Computed properties of Ti5W3C2N2 (C2)

This crystal was modelled from Ti5Mo3C2N2 (C2; itself made from Ti2N by substitution) by replacing Mo by W.

Method
The geometry is from r2SCAN (VASP, 520 eV cutoff) under symmetry constraints. Single-point runs followed with N12 (VASP). Values from PBEsol (VASP) and the machine-learned potential PET-OMat-S follow a separate relaxation.

Computing times, on virtual CPUs of a shared Intel Xeon server
Method | k-points | One run
r2SCAN (VASP) | 7×7×6 | not given
r2SCAN (GPAW) | 7×7×6 | 18 min on 8 CPUs
PBEsol (VASP) | 7×7×6 | not given
N12 (VASP) | 7×7×6 | not given
HSE06 (VASP) | 4×4×3 | not given
PET-OMat-S | n/a | under 1 s on 1 CPU
PBEsol+DMFT (w2dynamics) | 8×8×6 | not given
One run is the wall time to compute the 12-atom cell from scratch, at fixed geometry with those k-points, plus any analysis of its bands, orbitals and charges, which differs between methods. DMFT's k-points and times are for primitive cells, which can have fewer atoms, and one run covers its bands and all the iterations of its loop.

The formation energy's elemental references include diamond-cubic C. N12 is a nonseparable gradient functional of the Minnesota family, fitted to molecules and solids. The density of states is a broadened average over interpolated bands, and can be 20% or more from the value at the Fermi level itself.

Structure
The crystal is monoclinic (C2). Its primitive cell in POSCAR format:
Ti5W3C2N2
1.0
2.9458 4.3121 -0.0112
2.9458 -4.3121 -0.0112
0.0953 0 -5.9719
C N Ti W
2 2 5 3
Direct
0.5071 0.4929 0
0.9983 0.0017 0.5
0.4889 0.9958 0.7474
0.0042 0.5111 0.2526
0.2657 0.7343 0
0.2344 0.2126 0.7726
0.2388 0.7612 0.5
0.7545 0.2455 0.5
0.7874 0.7656 0.2274
0.7499 0.2501 0
0.7242 0.7534 0.7385
0.2466 0.2758 0.2615

Properties
Method | Formation energy (eV/atom) | Volume per atom (Å³) | Bulk modulus (GPa) | Density of states within 0.4 eV of E_F (states/eV per atom)
r2SCAN | −0.768 | 12.64 | n/a | 0.57
PBEsol | −0.779 | 12.39 | n/a | 0.62
PET-OMat-S | −0.703 | 12.71 | 197 | n/a
N12 | n/a | n/a | n/a | 0.63

It has no band gap in r2SCAN, and the states at the Fermi level are mainly Ti d and W d. Dynamical mean-field theory (PBEsol+DMFT in w2dynamics; U = 4.6 eV and J = 0.57 eV on Ti d; a static U of 6 eV on N p) describes the paramagnet at 600 K. Such results depend on U and J, and some true Mott insulators stay metals. The paramagnet is a Fermi liquid. It has a mass enhancement of 1.1 and no large unscreened d moment.

Stability
At 0 K, PET-OMat-S finds no imaginary vibration in a supercell of 48 atoms.